Relaxed structures: Mg2PtAl

In Mg2PtAl, every Pt atom was replaced by Co, Rh or Pd. Each began in the structure of Mg2PtAl, and the atoms and the lattice relaxed within its symmetry.

Mg2PtAl (P63/mmc), relaxed in PBEsol (our DFT code):
{"group": "P6_3/mmc", "cell": {"a": 4.365, "c": 8.522}, "sites": [["Al", "2b", 0, 0, 0.25], ["Mg", "4f", "1/3", "2/3", 0.5804], ["Pt", "2c", "1/3", "2/3", 0.25]]}

Mg2PtAl (P63/mmc), relaxed in OFR2 (VASP):
{"group": "P6_3/mmc", "cell": {"a": 4.351, "c": 8.494}, "sites": [["Al", "2b", 0, 0, 0.25], ["Mg", "4f", "1/3", "2/3", 0.5808], ["Pt", "2c", "1/3", "2/3", 0.25]]}

Mg2PtAl (P63/mmc), relaxed in TPSS (VASP):
{"group": "P6_3/mmc", "cell": {"a": 4.391, "c": 8.563}, "sites": [["Al", "2b", 0, 0, 0.25], ["Mg", "4f", "1/3", "2/3", 0.5805], ["Pt", "2c", "1/3", "2/3", 0.25]]}

Mg2PtAl (P63/mmc), relaxed in HISS (our DFT code):
{"group": "P6_3/mmc", "cell": {"a": 4.331, "c": 8.682}, "sites": [["Al", "2b", 0, 0, 0.25], ["Mg", "4f", "1/3", "2/3", 0.5809], ["Pt", "2c", "1/3", "2/3", 0.25]]}

Mg2PtAl (P63/mmc), relaxed in HSE06 (our DFT code):
{"group": "P6_3/mmc", "cell": {"a": 4.341, "c": 8.682}, "sites": [["Al", "2b", 0, 0, 0.25], ["Mg", "4f", "1/3", "2/3", 0.5805], ["Pt", "2c", "1/3", "2/3", 0.25]]}

Mg2CoAl (P63/mmc), relaxed in OFR2 (VASP):
{"group": "P6_3/mmc", "cell": {"a": 4.202, "c": 8.494}, "sites": [["Al", "2b", 0, 0, 0.25], ["Co", "2c", "1/3", "2/3", 0.25], ["Mg", "4f", "1/3", "2/3", 0.5809]]}

Mg2CoAl (P63/mmc), relaxed in TPSS (VASP):
{"group": "P6_3/mmc", "cell": {"a": 4.234, "c": 8.543}, "sites": [["Al", "2b", 0, 0, 0.25], ["Co", "2c", "1/3", "2/3", 0.25], ["Mg", "4f", "1/3", "2/3", 0.5805]]}

Mg2CoAl (P63/mmc), relaxed in HISS (our DFT code):
{"group": "P6_3/mmc", "cell": {"a": 4.16, "c": 8.67}, "sites": [["Al", "2b", 0, 0, 0.25], ["Co", "2c", "1/3", "2/3", 0.25], ["Mg", "4f", "1/3", "2/3", 0.5812]]}

Mg2CoAl (P63/mmc), relaxed in HSE06 (our DFT code):
{"group": "P6_3/mmc", "cell": {"a": 4.225, "c": 8.448}, "sites": [["Al", "2b", 0, 0, 0.25], ["Co", "2c", "1/3", "2/3", 0.25], ["Mg", "4f", "1/3", "2/3", 0.5803]]}

Mg2RhAl (P63/mmc), relaxed in r2SCAN (our DFT code):
{"group": "P6_3/mmc", "cell": {"a": 4.319, "c": 8.672}, "sites": [["Al", "2b", 0, 0, 0.25], ["Mg", "4f", "1/3", "2/3", 0.5808], ["Rh", "2c", "1/3", "2/3", 0.25]]}

Mg2RhAl (P63/mmc), relaxed in PBEsol (our DFT code):
{"group": "P6_3/mmc", "cell": {"a": 4.315, "c": 8.601}, "sites": [["Al", "2b", 0, 0, 0.25], ["Mg", "4f", "1/3", "2/3", 0.5798], ["Rh", "2c", "1/3", "2/3", 0.25]]}

Mg2RhAl (P63/mmc), relaxed in OFR2 (VASP):
{"group": "P6_3/mmc", "cell": {"a": 4.306, "c": 8.579}, "sites": [["Al", "2b", 0, 0, 0.25], ["Mg", "4f", "1/3", "2/3", 0.5804], ["Rh", "2c", "1/3", "2/3", 0.25]]}

Mg2RhAl (P63/mmc), relaxed in TPSS (VASP):
{"group": "P6_3/mmc", "cell": {"a": 4.343, "c": 8.635}, "sites": [["Al", "2b", 0, 0, 0.25], ["Mg", "4f", "1/3", "2/3", 0.5799], ["Rh", "2c", "1/3", "2/3", 0.25]]}

Mg2RhAl (P63/mmc), relaxed in HISS (our DFT code):
{"group": "P6_3/mmc", "cell": {"a": 4.305, "c": 8.66}, "sites": [["Al", "2b", 0, 0, 0.25], ["Mg", "4f", "1/3", "2/3", 0.5798], ["Rh", "2c", "1/3", "2/3", 0.25]]}

Mg2RhAl (P63/mmc), relaxed in HSE06 (our DFT code):
{"group": "P6_3/mmc", "cell": {"a": 4.319, "c": 8.634}, "sites": [["Al", "2b", 0, 0, 0.25], ["Mg", "4f", "1/3", "2/3", 0.5797], ["Rh", "2c", "1/3", "2/3", 0.25]]}

Mg2PdAl (P63/mmc), relaxed in PBEsol (our DFT code):
{"group": "P6_3/mmc", "cell": {"a": 4.387, "c": 8.547}, "sites": [["Al", "2b", 0, 0, 0.25], ["Mg", "4f", "1/3", "2/3", 0.5804], ["Pd", "2c", "1/3", "2/3", 0.25]]}

Mg2PdAl (P63/mmc), relaxed in OFR2 (VASP):
{"group": "P6_3/mmc", "cell": {"a": 4.374, "c": 8.532}, "sites": [["Al", "2b", 0, 0, 0.25], ["Mg", "4f", "1/3", "2/3", 0.5811], ["Pd", "2c", "1/3", "2/3", 0.25]]}

Mg2PdAl (P63/mmc), relaxed in TPSS (VASP):
{"group": "P6_3/mmc", "cell": {"a": 4.418, "c": 8.575}, "sites": [["Al", "2b", 0, 0, 0.25], ["Mg", "4f", "1/3", "2/3", 0.5806], ["Pd", "2c", "1/3", "2/3", 0.25]]}

Mg2PdAl (P63/mmc), relaxed in HISS (our DFT code):
{"group": "P6_3/mmc", "cell": {"a": 4.391, "c": 8.623}, "sites": [["Al", "2b", 0, 0, 0.25], ["Mg", "4f", "1/3", "2/3", 0.5809], ["Pd", "2c", "1/3", "2/3", 0.25]]}

Mg2PdAl (P63/mmc), relaxed in HSE06 (our DFT code):
{"group": "P6_3/mmc", "cell": {"a": 4.391, "c": 8.636}, "sites": [["Al", "2b", 0, 0, 0.25], ["Mg", "4f", "1/3", "2/3", 0.5806], ["Pd", "2c", "1/3", "2/3", 0.25]]}

Mg2CoAl (P63/mmc), held on the lattice of Mg2PtAl, relaxed in r2SCAN (our DFT code):
{"group": "P6_3/mmc", "cell": {"a": 4.368, "c": 8.562}, "sites": [["Al", "2b", 0, 0, 0.25], ["Co", "2c", "1/3", "2/3", 0.25], ["Mg", "4f", "1/3", "2/3", 0.5813]]}

Mg2CoAl (P63/mmc), held on the lattice of Mg2PtAl, relaxed in PBEsol (our DFT code):
{"group": "P6_3/mmc", "cell": {"a": 4.365, "c": 8.522}, "sites": [["Al", "2b", 0, 0, 0.25], ["Co", "2c", "1/3", "2/3", 0.25], ["Mg", "4f", "1/3", "2/3", 0.5804]]}

Mg2CoAl (P63/mmc), held on the lattice of Mg2PtAl, relaxed in OFR2 (VASP):
{"group": "P6_3/mmc", "cell": {"a": 4.351, "c": 8.495}, "sites": [["Al", "2b", 0, 0, 0.25], ["Co", "2c", "1/3", "2/3", 0.25], ["Mg", "4f", "1/3", "2/3", 0.581]]}

Mg2CoAl (P63/mmc), held on the lattice of Mg2PtAl, relaxed in TPSS (VASP):
{"group": "P6_3/mmc", "cell": {"a": 4.391, "c": 8.563}, "sites": [["Al", "2b", 0, 0, 0.25], ["Co", "2c", "1/3", "2/3", 0.25], ["Mg", "4f", "1/3", "2/3", 0.5806]]}

Mg2CoAl (P63/mmc), held on the lattice of Mg2PtAl, relaxed in HISS (our DFT code):
{"group": "P6_3/mmc", "cell": {"a": 4.331, "c": 8.682}, "sites": [["Al", "2b", 0, 0, 0.25], ["Co", "2c", "1/3", "2/3", 0.25], ["Mg", "4f", "1/3", "2/3", 0.5822]]}

Mg2CoAl (P63/mmc), held on the lattice of Mg2PtAl, relaxed in HSE06 (our DFT code):
{"group": "P6_3/mmc", "cell": {"a": 4.341, "c": 8.682}, "sites": [["Al", "2b", 0, 0, 0.25], ["Co", "2c", "1/3", "2/3", 0.25], ["Mg", "4f", "1/3", "2/3", 0.5819]]}
